Relaxed structures: TiO2

Biaxial strain was applied to TiO2 in the (001) plane. Positive strain is tensile. The atoms and the rest of the lattice relaxed, so that the only stress is the imposed one.

TiO2 (C2/m), -3% biaxial strain in the (001) plane, relaxed in PBEsol (VASP):
{"group": "C2/m", "cell": {"a": 11.81, "b": 3.622, "c": 6.706, "beta": 106.3}, "sites": [["O", "4i", 0.0607, 0, 0.3788], ["O", "4i", 0.1263, 0, 0.9977], ["O", "4i", 0.1397, 0.5, 0.7108], ["O", "4i", 0.2327, 0.5, 0.3413], ["Ti", "4i", 0.1009, 0, 0.7117], ["Ti", "4i", 0.1892, 0, 0.2696]]}

TiO2 (C2/m), -1.5% biaxial strain in the (001) plane, relaxed in PBEsol (VASP):
{"group": "C2/m", "cell": {"a": 11.993, "b": 3.678, "c": 6.61, "beta": 106.65}, "sites": [["O", "4i", 0.0592, 0, 0.3738], ["O", "4i", 0.1307, 0, 0.0019], ["O", "4i", 0.1386, 0.5, 0.7078], ["O", "4i", 0.235, 0.5, 0.3467], ["Ti", "4i", 0.1011, 0, 0.711], ["Ti", "4i", 0.1926, 0, 0.2788]]}

TiO2 (C2/m), +1.5% biaxial strain in the (001) plane, relaxed in PBEsol (VASP):
{"group": "C2/m", "cell": {"a": 12.358, "b": 3.79, "c": 6.477, "beta": 107.25}, "sites": [["O", "4i", 0.0576, 0, 0.367], ["O", "4i", 0.1361, 0, 0.0042], ["O", "4i", 0.1384, 0.5, 0.7029], ["O", "4i", 0.2375, 0.5, 0.3494], ["Ti", "4i", 0.1004, 0, 0.7056], ["Ti", "4i", 0.1977, 0, 0.2878]]}

TiO2 (C2/m), +3% biaxial strain in the (001) plane, relaxed in PBEsol (VASP):
{"group": "C2/m", "cell": {"a": 12.541, "b": 3.846, "c": 6.421, "beta": 107.51}, "sites": [["O", "4i", 0.057, 0, 0.3649], ["O", "4i", 0.1381, 0, 0.0047], ["O", "4i", 0.1387, 0.5, 0.7013], ["O", "4i", 0.2387, 0.5, 0.35], ["Ti", "4i", 0.0993, 0, 0.7025], ["Ti", "4i", 0.2011, 0, 0.2907]]}

TiO2 (C2/m), +3% biaxial strain in the (001) plane, other dimensions held, relaxed in PBEsol (VASP):
{"group": "C2/m", "cell": {"a": 12.541, "b": 3.846, "c": 6.554, "beta": 107.44}, "sites": [["O", "4i", 0.0568, 0, 0.3667], ["O", "4i", 0.1385, 0, 0.0046], ["O", "4i", 0.1396, 0.5, 0.7027], ["O", "4i", 0.2384, 0.5, 0.3498], ["Ti", "4i", 0.1, 0, 0.7051], ["Ti", "4i", 0.1989, 0, 0.2872]]}
